Relaxed structures: IrSi

A uniaxial stress strained IrSi along [010]. Positive strain is tensile. The atoms and the rest of the lattice relaxed, so that the only stress is the imposed one.

IrSi (Pnma), relaxed in OFR2 (VASP):
{"group": "Pnma", "cell": {"a": 5.522, "b": 3.286, "c": 6.23}, "sites": [["Ir", "4c", 0.0034, 0.25, 0.7953], ["Si", "4c", 0.1823, 0.25, 0.4347]]}

IrSi (Pnma), +1.5% uniaxial strain along [010], relaxed in r2SCAN (VASP):
{"group": "Pnma", "cell": {"a": 5.526, "b": 3.318, "c": 6.223}, "sites": [["Ir", "4c", 0.0021, 0.25, 0.7948], ["Si", "4c", 0.1808, 0.25, 0.434]]}

IrSi (Pnma), +1.5% uniaxial strain along [010], relaxed in PBEsol (VASP):
{"group": "Pnma", "cell": {"a": 5.514, "b": 3.291, "c": 6.22}, "sites": [["Ir", "4c", 0.0046, 0.25, 0.7962], ["Si", "4c", 0.1816, 0.25, 0.4345]]}

IrSi (Pnma), +1.5% uniaxial strain along [010], relaxed in OFR2 (VASP):
{"group": "Pnma", "cell": {"a": 5.504, "b": 3.335, "c": 6.19}, "sites": [["Ir", "4c", 0.003, 0.25, 0.7953], ["Si", "4c", 0.1817, 0.25, 0.4323]]}

IrSi (Pnma), +1.5% uniaxial strain along [010], relaxed in vdW-DF2 (SIESTA):
{"group": "Pnma", "cell": {"a": 5.668, "b": 3.588, "c": 6.295}, "sites": [["Ir", "4c", 0.0121, 0.75, 0.2091], ["Si", "4c", 0.1837, 0.25, 0.4233]]}

IrSi (Pnma), +3% uniaxial strain along [010], relaxed in r2SCAN (VASP):
{"group": "Pnma", "cell": {"a": 5.508, "b": 3.367, "c": 6.182}, "sites": [["Ir", "4c", 0.0013, 0.25, 0.7949], ["Si", "4c", 0.18, 0.25, 0.4316]]}

IrSi (Pnma), +3% uniaxial strain along [010], relaxed in PBEsol (VASP):
{"group": "Pnma", "cell": {"a": 5.495, "b": 3.34, "c": 6.178}, "sites": [["Ir", "4c", 0.0042, 0.25, 0.7964], ["Si", "4c", 0.1808, 0.25, 0.4321]]}

IrSi (Pnma), +3% uniaxial strain along [010], relaxed in OFR2 (VASP):
{"group": "Pnma", "cell": {"a": 5.483, "b": 3.385, "c": 6.147}, "sites": [["Ir", "4c", 0.0023, 0.25, 0.7957], ["Si", "4c", 0.1807, 0.25, 0.4297]]}

IrSi (Pnma), +4.5% uniaxial strain along [010], relaxed in r2SCAN (VASP):
{"group": "Pnma", "cell": {"a": 5.489, "b": 3.416, "c": 6.138}, "sites": [["Ir", "4c", 0.0004, 0.25, 0.7954], ["Si", "4c", 0.179, 0.25, 0.4289]]}

IrSi (Pnma), +4.5% uniaxial strain along [010], relaxed in PBEsol (VASP):
{"group": "Pnma", "cell": {"a": 5.473, "b": 3.389, "c": 6.132}, "sites": [["Ir", "4c", 0.0037, 0.25, 0.7969], ["Si", "4c", 0.1797, 0.25, 0.4293]]}

IrSi (Pnma), +4.5% uniaxial strain along [010], relaxed in OFR2 (VASP):
{"group": "Pnma", "cell": {"a": 5.463, "b": 3.434, "c": 6.1}, "sites": [["Ir", "4c", 0.0016, 0.25, 0.7961], ["Si", "4c", 0.1797, 0.25, 0.4266]]}

IrSi (Pnma), +4.5% uniaxial strain along [010], other dimensions held, relaxed in r2SCAN (VASP):
{"group": "Pnma", "cell": {"a": 5.545, "b": 3.416, "c": 6.262}, "sites": [["Ir", "4c", 0.0026, 0.75, 0.2075], ["Si", "4c", 0.1815, 0.25, 0.4309]]}

IrSi (Pnma), +4.5% uniaxial strain along [010], other dimensions held, relaxed in PBEsol (VASP):
{"group": "Pnma", "cell": {"a": 5.533, "b": 3.389, "c": 6.261}, "sites": [["Ir", "4c", 0.0012, 0.25, 0.794], ["Si", "4c", 0.1827, 0.25, 0.4313]]}

IrSi (Pnma), +4.5% uniaxial strain along [010], other dimensions held, relaxed in OFR2 (VASP):
{"group": "Pnma", "cell": {"a": 5.522, "b": 3.434, "c": 6.229}, "sites": [["Ir", "4c", 0.0015, 0.75, 0.2071], ["Si", "4c", 0.1829, 0.25, 0.4289]]}
